Relaxed structures: Ga3PAs2

In Ga3PAs2, every P atom was replaced by N or Sb. Each began in the structure of Ga3PAs2, and the atoms and the lattice relaxed within its symmetry.

Ga3PAs2 (P3m1), relaxed in PBE (VASP):
{"group": "P3m1", "cell": {"a": 4.008, "c": 9.821}, "sites": [["As", "1b", "1/3", "2/3", 0.0803], ["As", "1c", "2/3", "1/3", 0.4199], ["Ga", "1a", 0, 0, 0.9932], ["Ga", "1b", "1/3", "2/3", 0.3332], ["Ga", "1c", "2/3", "1/3", 0.6734], ["P", "1a", 0, 0, 0.75]]}

Ga3NAs2 (P3m1), unstable to distortion according to a learned potential, relaxed in PBE (VASP):
{"group": "P3m1", "cell": {"a": 3.808, "c": 9.382}, "sites": [["As", "1b", "1/3", "2/3", 0.0697], ["As", "1c", "2/3", "1/3", 0.4335], ["Ga", "1a", 0, 0, 0.9628], ["Ga", "1b", "1/3", "2/3", 0.3314], ["Ga", "1c", "2/3", "1/3", 0.6988], ["N", "1a", 0, 0, 0.7537]]}
